Tetragonal SnGe7C2 from first principles

The starting structure is that of Ge (Fd-3m), with 1/10 of the Ge replaced by Sn and 1/5 of the Ge replaced by C in one ordered arrangement.

Method
The DFT code relaxed the cell in r2SCAN, with the DFT code's soft PAW datasets, plane waves to 500 eV, Gaussian smearing of 0.1 eV. A copy was also relaxed with the hybrid HSE06 and PBEsol.

Computing times, on virtual CPUs of a shared AMD EPYC server
Method | k-points | One run
r2SCAN | 9×9×9 | 2.2 min on 1 CPU
PBEsol | 9×9×9 | 85 s on 1 CPU
r2SCAN+D3(BJ) | 9×9×9 | 79 s on 1 CPU
HSE06 | 9×9×9 | 59 s on 16 CPUs
One run is the wall time to compute the 10-atom cell from scratch, at fixed geometry with those k-points, plus any analysis of its bands, orbitals and charges, which differs between methods.

The formation energy's elemental references include diamond-cubic C. HSE06 tends to make a metal's bands too wide and its moments too large, so a GGA is often nearer to measurement. The density of states is a broadened average over interpolated bands, and can be 20% or more from the value at the Fermi level itself.

Structure
data_SnGe7C2
_symmetry_space_group_name_H-M 'I-4m2'
_symmetry_Int_Tables_number 119
_cell_length_a 3.725
_cell_length_b 3.725
_cell_length_c 27.569
_cell_angle_alpha 90
_cell_angle_beta 90
_cell_angle_gamma 90
loop_
_atom_site_label
_atom_site_fract_x
_atom_site_fract_y
_atom_site_fract_z
C1 0 0.5 0.1472
Ge1 0 0 0.1082
Ge2 0.5 0 0.0539
Ge3 0 0 0.5
Ge4 0 0 0.3157
Sn1 0.5 0 0.25

Properties
Property | Method and value
Formation energy (eV/atom) | r2SCAN gives 0.545, HSE06 gives 0.590, PBEsol gives 0.526
Volume per atom (Å³) | r2SCAN gives 19.13, HSE06 gives 19.06, PBEsol gives 18.98
Bulk modulus (GPa) | PBEsol gives 83
Density of states at E_F (states/eV per atom) | r2SCAN gives 0.17, HSE06 gives 0.16, PBEsol gives 0.15

It has no band gap in r2SCAN. It has none in HSE06 either. The machine-learned potential SevenNet-0 has no result, as it relaxes the parent to another structure.

Stability
At 0 K, r2SCAN finds no imaginary vibration at the zone centre. In r2SCAN it is unstable against its elements.